Relaxed structures: FePtPdNi

Biaxial strain was applied to FePtPdNi in the (010) plane. Positive strain is tensile. Indices refer to the conventional cell of the ordered crystal (Pmmm). On the tetragonal axes of the simpler crystal in which Fe and Ni aren't told apart, (010) is of the type {100}. The atoms and the rest of the lattice relaxed, so that the only stress is the imposed one.

FePtPdNi (Pmmm), spin-polarized, relaxed in WC (GPAW):
{"group": "Pmmm", "cell": {"a": 3.635, "b": 3.803, "c": 3.819}, "sites": [["Fe", "1a", 0, 0, 0], ["Ni", "1g", 0, 0.5, 0.5], ["Pd", "1d", 0.5, 0, 0.5], ["Pt", "1f", 0.5, 0.5, 0]]}

FePtPdNi (Pmmm), spin-polarized, relaxed in LDA (SIESTA):
{"group": "Pmmm", "cell": {"a": 3.59, "b": 3.749, "c": 3.77}, "sites": [["Fe", "1a", 0, 0, 0], ["Ni", "1g", 0, 0.5, 0.5], ["Pd", "1d", 0.5, 0, 0.5], ["Pt", "1f", 0.5, 0.5, 0]]}

FePtPdNi (Pmmm), -1.5% biaxial strain in the (010) plane, spin-polarized, relaxed in PBEsol (VASP):
{"group": "Pmmm", "cell": {"a": 3.565, "b": 3.75, "c": 3.851}, "sites": [["Fe", "1a", 0, 0, 0], ["Ni", "1g", 0, 0.5, 0.5], ["Pd", "1f", 0.5, 0.5, 0], ["Pt", "1d", 0.5, 0, 0.5]]}

FePtPdNi (Pmmm), -1.5% biaxial strain in the (010) plane, spin-polarized, relaxed in LDA (SIESTA):
{"group": "Pmmm", "cell": {"a": 3.537, "b": 3.713, "c": 3.815}, "sites": [["Fe", "1a", 0, 0, 0], ["Ni", "1g", 0, 0.5, 0.5], ["Pd", "1f", 0.5, 0.5, 0], ["Pt", "1d", 0.5, 0, 0.5]]}

FePtPdNi (Pmmm), -0.75% biaxial strain in the (010) plane, spin-polarized, relaxed in PBEsol (VASP):
{"group": "Pmmm", "cell": {"a": 3.592, "b": 3.778, "c": 3.819}, "sites": [["Fe", "1a", 0, 0, 0], ["Ni", "1g", 0, 0.5, 0.5], ["Pd", "1f", 0.5, 0.5, 0], ["Pt", "1d", 0.5, 0, 0.5]]}

FePtPdNi (Pmmm), -0.75% biaxial strain in the (010) plane, spin-polarized, relaxed in LDA (SIESTA):
{"group": "Pmmm", "cell": {"a": 3.563, "b": 3.742, "c": 3.782}, "sites": [["Fe", "1a", 0, 0, 0], ["Ni", "1g", 0, 0.5, 0.5], ["Pd", "1f", 0.5, 0.5, 0], ["Pt", "1d", 0.5, 0, 0.5]]}

FePtPdNi (Pmmm), +0.75% biaxial strain in the (010) plane, spin-polarized, relaxed in PBEsol (VASP):
{"group": "Pmmm", "cell": {"a": 3.647, "b": 3.754, "c": 3.835}, "sites": [["Fe", "1a", 0, 0, 0], ["Ni", "1g", 0, 0.5, 0.5], ["Pd", "1d", 0.5, 0, 0.5], ["Pt", "1f", 0.5, 0.5, 0]]}

FePtPdNi (Pmmm), +0.75% biaxial strain in the (010) plane, spin-polarized, relaxed in LDA (SIESTA):
{"group": "Pmmm", "cell": {"a": 3.617, "b": 3.714, "c": 3.798}, "sites": [["Fe", "1a", 0, 0, 0], ["Ni", "1g", 0, 0.5, 0.5], ["Pd", "1d", 0.5, 0, 0.5], ["Pt", "1f", 0.5, 0.5, 0]]}

FePtPdNi (Pmmm), +1.5% biaxial strain in the (010) plane, spin-polarized, relaxed in PBEsol (VASP):
{"group": "Pmmm", "cell": {"a": 3.674, "b": 3.721, "c": 3.864}, "sites": [["Fe", "1a", 0, 0, 0], ["Ni", "1g", 0, 0.5, 0.5], ["Pd", "1d", 0.5, 0, 0.5], ["Pt", "1f", 0.5, 0.5, 0]]}

FePtPdNi (Pmmm), +1.5% biaxial strain in the (010) plane, spin-polarized, relaxed in WC (GPAW):
{"group": "Pmmm", "cell": {"a": 3.689, "b": 3.737, "c": 3.876}, "sites": [["Fe", "1a", 0, 0, 0], ["Ni", "1g", 0, 0.5, 0.5], ["Pd", "1d", 0.5, 0, 0.5], ["Pt", "1f", 0.5, 0.5, 0]]}

FePtPdNi (Pmmm), +1.5% biaxial strain in the (010) plane, spin-polarized, relaxed in LDA (SIESTA):
{"group": "Pmmm", "cell": {"a": 3.644, "b": 3.681, "c": 3.826}, "sites": [["Fe", "1a", 0, 0, 0], ["Ni", "1g", 0, 0.5, 0.5], ["Pd", "1d", 0.5, 0, 0.5], ["Pt", "1f", 0.5, 0.5, 0]]}

FePtPdNi (Pmmm), +1.5% biaxial strain in the (010) plane, other dimensions held, spin-polarized, relaxed in PBEsol (VASP):
{"group": "Pmmm", "cell": {"a": 3.674, "b": 3.787, "c": 3.864}, "sites": [["Fe", "1a", 0, 0, 0], ["Ni", "1g", 0, 0.5, 0.5], ["Pd", "1d", 0.5, 0, 0.5], ["Pt", "1f", 0.5, 0.5, 0]]}

FePtPdNi (Pmmm), +1.5% biaxial strain in the (010) plane, other dimensions held, spin-polarized, relaxed in LDA (SIESTA):
{"group": "Pmmm", "cell": {"a": 3.644, "b": 3.749, "c": 3.826}, "sites": [["Fe", "1a", 0, 0, 0], ["Ni", "1g", 0, 0.5, 0.5], ["Pd", "1d", 0.5, 0, 0.5], ["Pt", "1f", 0.5, 0.5, 0]]}
